Relaxed structures: Pt4CoNi

Shear strain was applied to Pt4CoNi between [110] and [001]. The strain is the decrease of the right angle between them, in hundredths of a radian. Only the atoms relaxed in the strained cells.

Pt4CoNi (P4/nmm), spin-polarized, relaxed in PBEsol:
{"group": "P4/nmm", "origin": 2, "cell": {"a": 2.705, "c": 22.347}, "sites": [["Co", "2c", 0.25, 0.25, 0.1256], ["Ni", "2c", 0.25, 0.25, 0.6243], ["Pt", "2c", 0.25, 0.25, 0.2975], ["Pt", "2c", 0.25, 0.25, 0.454], ["Pt", "2c", 0.25, 0.25, 0.7954], ["Pt", "2c", 0.25, 0.25, 0.9532]]}

Pt4CoNi (P4/nmm), spin-polarized, relaxed in HSE06:
{"group": "P4/nmm", "origin": 2, "cell": {"a": 2.727, "c": 23.016}, "sites": [["Co", "2c", 0.25, 0.25, 0.1265], ["Ni", "2c", 0.25, 0.25, 0.6233], ["Pt", "2c", 0.25, 0.25, 0.2979], ["Pt", "2c", 0.25, 0.25, 0.4553], ["Pt", "2c", 0.25, 0.25, 0.7922], ["Pt", "2c", 0.25, 0.25, 0.9546]]}

Pt4CoNi (P4/nmm), +1.5% shear strain between [110] and [001], spin-polarized, relaxed in PBEsol:
{"group": "C2/m", "cell": {"a": 3.825, "b": 3.825, "c": 22.349, "beta": 90.86}, "sites": [["Co", "4i", 0.2498, 0.5, 0.8744], ["Ni", "4i", 0.2498, 0, 0.6243], ["Pt", "4i", 0.2482, 0, 0.7954], ["Pt", "4i", 0.2485, 0.5, 0.0468], ["Pt", "4i", 0.2492, 0.5, 0.5461], ["Pt", "4i", 0.2495, 0, 0.2975]]}

Pt4CoNi (P4/nmm), +1.5% shear strain between [110] and [001], spin-polarized, relaxed in HSE06:
{"group": "C2/m", "cell": {"a": 3.858, "b": 3.857, "c": 23.016, "beta": 90.86}, "sites": [["Co", "4i", 0.2466, 0.5, 0.8737], ["Ni", "4i", 0.2468, 0, 0.6236], ["Pt", "4i", 0.2375, 0.5, 0.7025], ["Pt", "4i", 0.2419, 0, 0.7927], ["Pt", "4i", 0.2473, 0, 0.4552], ["Pt", "4i", 0.2487, 0, 0.9547]]}

Pt4CoNi (P4/nmm), +3% shear strain between [110] and [001], spin-polarized, relaxed in PBEsol:
{"group": "C2/m", "cell": {"a": 3.826, "b": 3.825, "c": 22.351, "beta": 91.72}, "sites": [["Co", "4i", 0.2496, 0.5, 0.8744], ["Ni", "4i", 0.2497, 0, 0.6243], ["Pt", "4i", 0.2464, 0, 0.7954], ["Pt", "4i", 0.2471, 0.5, 0.0469], ["Pt", "4i", 0.2485, 0.5, 0.5461], ["Pt", "4i", 0.2491, 0, 0.2975]]}

Pt4CoNi (P4/nmm), +3% shear strain between [110] and [001], spin-polarized, relaxed in HSE06:
{"group": "C2/m", "cell": {"a": 3.858, "b": 3.857, "c": 23.018, "beta": 91.72}, "sites": [["Co", "4i", 0.2477, 0.5, 0.8737], ["Ni", "4i", 0.2477, 0, 0.6236], ["Pt", "4i", 0.2391, 0.5, 0.7026], ["Pt", "4i", 0.2432, 0, 0.7927], ["Pt", "4i", 0.2472, 0, 0.4552], ["Pt", "4i", 0.2492, 0, 0.9547]]}

Pt4CoNi (P4/nmm), +4.5% shear strain between [110] and [001], spin-polarized, relaxed in PBEsol:
{"group": "C2/m", "cell": {"a": 3.826, "b": 3.825, "c": 22.354, "beta": 92.58}, "sites": [["Co", "4i", 0.2494, 0, 0.3744], ["Ni", "4i", 0.2495, 0.5, 0.1243], ["Pt", "4i", 0.2445, 0.5, 0.2955], ["Pt", "4i", 0.2455, 0, 0.5469], ["Pt", "4i", 0.2477, 0, 0.0461], ["Pt", "4i", 0.2486, 0.5, 0.7976]]}

Pt4CoNi (P4/nmm), +4.5% shear strain between [110] and [001], spin-polarized, relaxed in HSE06:
{"group": "C2/m", "cell": {"a": 3.858, "b": 3.857, "c": 23.021, "beta": 92.58}, "sites": [["Co", "4i", 0.2485, 0, 0.3738], ["Ni", "4i", 0.2484, 0.5, 0.1236], ["Pt", "4i", 0.2406, 0, 0.2026], ["Pt", "4i", 0.2444, 0.5, 0.2928], ["Pt", "4i", 0.2473, 0.5, 0.9552], ["Pt", "4i", 0.2494, 0.5, 0.4546]]}
